Trigonal TiNbW2Al2C2 from first principles

This crystal was built from NbWAlC (P63mc; itself made from Nb2AlC by substitution) by making a 1 + 1 superlattice of Nb and Ti (0001) planes.

Structure relaxed by r2SCAN in the program VASP. Relaxed separately: the machine-learned potential PET-OMAD-S.

Computing times, on virtual CPUs of a shared server
Method | k-points | One run
r2SCAN (VASP) | 14×14×3 | not given
r2SCAN (GPAW) | 14×14×3 | 5.4 min on 6 CPUs
MS2 (VASP) | 14×14×3 | not given
PET-OMAD-S | n/a | under 1 s on 1 CPU
One run is the wall time to compute the 8-atom cell from scratch, at fixed geometry with those k-points, plus any analysis of its bands, orbitals and charges, which differs between methods.

The density of states is a broadened average over interpolated bands, and can be 20% or more from the value at the Fermi level itself. The formation energy's elemental references include diamond-cubic C. The k-mesh alone can make changes of about 3% in the density of states, so its trend here is hardly resolved.

data_TiNbW2Al2C2
_symmetry_space_group_name_H-M 'P3m1'
_symmetry_Int_Tables_number 156
_cell_length_a 3.033
_cell_length_b 3.033
_cell_length_c 13.646
_cell_angle_alpha 90
_cell_angle_beta 90
_cell_angle_gamma 120
loop_
_atom_site_label
_atom_site_fract_x
_atom_site_fract_y
_atom_site_fract_z
C1 0 0 0.0018
C2 0 0 0.4951
Al1 0.6667 0.3333 0.7549
Al2 0.3333 0.6667 0.2502
Ti1 0.6667 0.3333 0.0866
Nb1 0.3333 0.6667 0.5897
W1 0.3333 0.6667 0.9133
W2 0.6667 0.3333 0.4083

Property | Method and value
Formation energy (eV/atom) | r2SCAN gives −0.429, PET-OMAD-S gives −0.415
Volume per atom (Å³) | r2SCAN gives 13.59, PET-OMAD-S gives 13.41
Bulk modulus (GPa) | PET-OMAD-S gives 174
Density of states within 0.4 eV of E_F (states/eV per atom) | r2SCAN gives 0.39

It has no band gap in r2SCAN, and the states at the Fermi level are mainly W d and Nb d.

At 0 K, PET-OMAD-S finds no imaginary vibration in a supercell of 32 atoms.